Relaxed structures: InBSb2

Hydrostatic pressure was applied to InBSb2. The atoms and the lattice relaxed at each pressure.

InBSb2 (R3m), unstable to distortion according to a learned potential, relaxed in r2SCAN (VASP):
{"group": "R3m", "cell": {"a": 4.144, "c": 21.204}, "sites": [["B", "3a", 0, 0, 0.0015], ["In", "3a", 0, 0, 0.5035], ["Sb", "3a", 0, 0, 0.1089], ["Sb", "3a", 0, 0, 0.6361]]}

InBSb2 (R3m), unstable to distortion according to a learned potential, relaxed in PBEsol (GPAW):
{"group": "R3m", "cell": {"a": 4.068, "c": 21.191}, "sites": [["B", "3a", 0, 0, 0.0011], ["In", "3a", 0, 0, 0.5048], ["Sb", "3a", 0, 0, 0.1076], ["Sb", "3a", 0, 0, 0.6366]]}

InBSb2 (R3m), unstable to distortion according to a learned potential, relaxed in AM05 (VASP):
{"group": "R3m", "cell": {"a": 4.095, "c": 21.247}, "sites": [["B", "3a", 0, 0, 0.0012], ["In", "3a", 0, 0, 0.5044], ["Sb", "3a", 0, 0, 0.1079], ["Sb", "3a", 0, 0, 0.6365]]}

InBSb2 (R3m), unstable to distortion according to a learned potential, relaxed in optB88-vdW (CP2K):
{"group": "R3m", "cell": {"a": 4.206, "c": 21.573}, "sites": [["B", "3a", 0, 0, 0.9981], ["In", "3a", 0, 0, 0.4965], ["Sb", "3a", 0, 0, 0.3638], ["Sb", "3a", 0, 0, 0.8917]]}

InBSb2 (R3m), at 1.5 GPa, relaxed in r2SCAN (VASP):
{"group": "R3m", "cell": {"a": 4.099, "c": 21.111}, "sites": [["B", "3a", 0, 0, 0.0012], ["In", "3a", 0, 0, 0.5041], ["Sb", "3a", 0, 0, 0.1086], ["Sb", "3a", 0, 0, 0.6361]]}

InBSb2 (R3m), at 1.5 GPa, relaxed in PBEsol (GPAW):
{"group": "R3m", "cell": {"a": 4.013, "c": 21.174}, "sites": [["B", "3a", 0, 0, 0.0008], ["In", "3a", 0, 0, 0.5057], ["Sb", "3a", 0, 0, 0.1069], ["Sb", "3a", 0, 0, 0.6366]]}

InBSb2 (R3m), at 1.5 GPa, relaxed in AM05 (VASP):
{"group": "R3m", "cell": {"a": 4.042, "c": 21.199}, "sites": [["B", "3a", 0, 0, 0.0008], ["In", "3a", 0, 0, 0.5053], ["Sb", "3a", 0, 0, 0.1073], ["Sb", "3a", 0, 0, 0.6366]]}

InBSb2 (R3m), at 1.5 GPa, relaxed in optB88-vdW (CP2K):
{"group": "R3m", "cell": {"a": 4.153, "c": 21.464}, "sites": [["B", "3a", 0, 0, 0.9985], ["In", "3a", 0, 0, 0.4958], ["Sb", "3a", 0, 0, 0.3637], ["Sb", "3a", 0, 0, 0.892]]}

InBSb2 (R3m), at 3 GPa, relaxed in r2SCAN (VASP):
{"group": "R3m", "cell": {"a": 4.059, "c": 21.025}, "sites": [["B", "3a", 0, 0, 0.999], ["In", "3a", 0, 0, 0.4954], ["Sb", "3a", 0, 0, 0.3638], ["Sb", "3a", 0, 0, 0.8918]]}

InBSb2 (R3m), at 3 GPa, relaxed in PBEsol (GPAW):
{"group": "R3m", "cell": {"a": 3.95, "c": 21.245}, "sites": [["B", "3a", 0, 0, 0.9994], ["In", "3a", 0, 0, 0.4931], ["Sb", "3a", 0, 0, 0.3634], ["Sb", "3a", 0, 0, 0.8941]]}

InBSb2 (R3m), at 3 GPa, relaxed in AM05 (VASP):
{"group": "R3m", "cell": {"a": 3.982, "c": 21.237}, "sites": [["B", "3a", 0, 0, 0.0006], ["In", "3a", 0, 0, 0.5064], ["Sb", "3a", 0, 0, 0.1064], ["Sb", "3a", 0, 0, 0.6367]]}

InBSb2 (R3m), at 3 GPa, relaxed in optB88-vdW (CP2K):
{"group": "R3m", "cell": {"a": 4.104, "c": 21.379}, "sites": [["B", "3a", 0, 0, 0.0012], ["In", "3a", 0, 0, 0.5049], ["Sb", "3a", 0, 0, 0.1076], ["Sb", "3a", 0, 0, 0.6363]]}

InBSb2 (R3m), at 4.5 GPa, relaxed in r2SCAN (VASP):
{"group": "R3m", "cell": {"a": 4.021, "c": 20.963}, "sites": [["B", "3a", 0, 0, 0.0007], ["In", "3a", 0, 0, 0.5052], ["Sb", "3a", 0, 0, 0.1079], ["Sb", "3a", 0, 0, 0.6362]]}

InBSb2 (R3m), at 4.5 GPa, relaxed in PBEsol (GPAW):
{"group": "R3m", "cell": {"a": 3.879, "c": 21.401}, "sites": [["B", "3a", 0, 0, 0.0007], ["In", "3a", 0, 0, 0.5083], ["Sb", "3a", 0, 0, 0.1047], ["Sb", "3a", 0, 0, 0.6364]]}

InBSb2 (R3m), at 4.5 GPa, relaxed in AM05 (VASP):
{"group": "R3m", "cell": {"a": 3.915, "c": 21.349}, "sites": [["B", "3a", 0, 0, 0.9994], ["In", "3a", 0, 0, 0.4924], ["Sb", "3a", 0, 0, 0.3635], ["Sb", "3a", 0, 0, 0.8947]]}

InBSb2 (R3m), at 4.5 GPa, relaxed in optB88-vdW (CP2K):
{"group": "R3m", "cell": {"a": 4.057, "c": 21.328}, "sites": [["B", "3a", 0, 0, 0.999], ["In", "3a", 0, 0, 0.4945], ["Sb", "3a", 0, 0, 0.3637], ["Sb", "3a", 0, 0, 0.8928]]}
